Computed properties of Ga4Fe4C (I4/mmm)

Ga4Fe4C was built from Fe8N (I4/mmm) by replacing 50% of the Fe by Ga in an ordered pattern, then replacing N by C.

Method
Quantum ESPRESSO relaxed the cell in PBEsol, with PseudoDojo 0.4.1 norm-conserving PBEsol pseudopotentials, cutoffs of 90 Ry for the orbitals and 360 Ry for the density, and Gaussian smearing of 0.1 eV. That geometry also served for MVS (VASP). A copy was also relaxed with the machine-learned potential MACE-MPA-0.

Computing times, on virtual CPUs of a shared AMD EPYC server
Method | k-points | One run
PBEsol (Quantum ESPRESSO) | 7×7×7 | 4.3 min on 16 CPUs
MVS (VASP) | 7×7×7 | not given
MACE-MPA-0 | n/a | under 1 s on 1 CPU
PBEsol+DMFT (w2dynamics) | 10×10×10 | not given
One run is the wall time to compute the 9-atom cell from scratch, at fixed geometry with those k-points, plus any analysis of its bands, orbitals and charges, which differs between methods. DMFT's k-points and times are for primitive cells, which can have fewer atoms, and one run covers its bands and all the iterations of its loop.

A machine-learned potential finds that this structure, once disturbed, distorts and gains at least 120 meV per atom. The formation energy's elemental references include diamond-cubic C. MVS is the meta-GGA “made very simple”, a forerunner of SCAN. The density of states is a broadened average over interpolated bands, and can be 20% or more from the value at the Fermi level itself. The spins were started parallel, and another order may lie lower.

Structure
The crystal is tetragonal (I4/mmm). Its primitive cell in extended XYZ format, in Å:
9
Lattice="-2.9204 2.9204 3.1102 2.9204 -2.9204 3.1102 2.9204 2.9204 -3.1102" pbc="T T T"
C 0 0 0
Fe 0 2.92 1.555
Fe 2.92 0 1.555
Fe 0 0 1.72
Fe 0 0 4.501
Ga 1.5 1.5 0
Ga 1.421 1.421 3.11
Ga 1.421 -1.421 3.11
Ga -1.421 1.421 3.11

Properties
Property | PBEsol | MACE-MPA-0 | MVS
Formation energy (eV/atom) | 0.218 | 0.234 | n/a
Spin moment per atom (μB) | 0.35 | n/a | 0.68
Volume per atom (Å³) | 11.79 | 12.37 | n/a
Density of states at E_F (states/eV per atom) | 1.01 | n/a | 0.73

It has no band gap in PBEsol, and the states at the Fermi level are mainly Fe d. The hybrid HSE06 in the program VASP has no result, as it failed a test of convergence. Dynamical mean-field theory (PBEsol+DMFT in w2dynamics; U = 7.2 eV and J = 0.82 eV on Fe d) describes the paramagnet at 600 K. Such results depend on U and J. The paramagnet is a metal whose quasiparticles are damped, so its mass enhancement is rough. It has a mass enhancement of 2.2 and unscreened d moments of up to 1.2 μB.

Stability
At 0 K, MACE-MPA-0 finds it unstable, with imaginary vibration at the zone centre (down to 65i cm⁻¹). In PBEsol it is unstable against its elements.